Relaxed structures: ZrGaH3

In ZrGaH3, one H atom in 18 (next to 2 Ga, 2 H and 1 Zr) was replaced by N or F. All runs used one cell of 30 atoms, in which the atoms and the lattice relaxed.

ZrGaH3 (C2/c), relaxed in PBEsol (VASP):
{"group": "C2/c", "cell": {"a": 3.494, "b": 10.697, "c": 5.453, "beta": 90.02}, "sites": [["Ga", "4e", 0, 0.0403, 0.75], ["H", "4e", 0, 0.4174, 0.25], ["H", "8f", 0, 0.3138, 0.5743], ["Zr", "4e", 0, 0.2293, 0.25]]}

N substituting for H (next to 2 Ga, 2 H and 1 Zr) in ZrGaH3 (C2/c), 1 in 18, relaxed in PBEsol (VASP):
30
Lattice="-3.4532 0 5.6378 5.1876 -5.5039 0.004 5.1876 5.5039 0.004" pbc="T T T"
H 3.439 -3.507 0.397
H 1.692 1.927 0.426
H 5.186 2.999 0.602
Ga 6.945 -0.367 0.979
Zr 5.157 -2.968 1.322
H 1.645 -0.986 1.284
Ga 3.46 -0.551 1.413
Zr 3.46 2.417 1.413
H 3.46 4.439 1.413
H 5.274 -0.986 1.541
Zr 6.95 2.536 1.508
Ga -0.025 -0.367 1.847
H 1.734 2.999 2.224
H 3.481 -3.507 2.429
H 5.227 1.927 2.4
H 5.139 -2.339 3.241
H 1.744 -1.997 3.232
H 3.516 3.214 3.221
Ga 3.415 0.235 3.896
Zr 0.058 -2.615 4.21
Ga 6.921 0.502 4.236
H -1.517 0.93 4.184
N 1.733 1.103 4.232
Zr 1.733 3.038 4.232
Zr 3.408 -2.615 4.253
H 4.983 0.93 4.28
Ga 0.051 0.235 4.567
H 1.722 -1.997 5.231
H -0.049 3.214 5.243
H 3.515 3.165 5.226

F substituting for H (next to 2 Ga, 2 H and 1 Zr) in ZrGaH3 (C2/c), 1 in 18, relaxed in PBEsol (VASP) (doubtful):
30
Lattice="-3.486 0 5.5996 5.2471 -5.3593 0.0115 5.2471 5.3593 0.0115" pbc="T T T"
H 7.004 -3.206 0.439
H 3.506 -3.372 0.45
H 5.249 2.054 0.459
Ga 0.008 -0.442 1.028
H 5.336 -0.838 1.309
Zr 5.237 -2.843 1.43
H 8.748 -0.804 1.421
Ga 3.501 -0.342 1.41
Zr 3.501 2.531 1.41
Zr 7.012 2.516 1.401
H 1.667 -0.838 1.51
Ga 6.994 -0.442 1.791
H 3.497 -3.372 2.369
H 1.753 2.054 2.36
H 5.245 2.153 2.392
H 1.751 -2.019 3.233
H 5.243 -1.946 3.211
H 3.526 3.151 3.279
Ga -0.184 0.285 3.613
H 5.287 0.896 4.021
Zr 3.521 -2.51 4.148
Ga 7.005 0.487 4.221
F 1.758 0.71 4.209
Zr 1.758 2.921 4.209
Zr -0.005 -2.51 4.27
H -1.771 0.896 4.397
Ga 3.7 0.285 4.806
H -0.01 3.151 5.14
H 1.766 -2.019 5.185
H 3.52 3.413 5.22
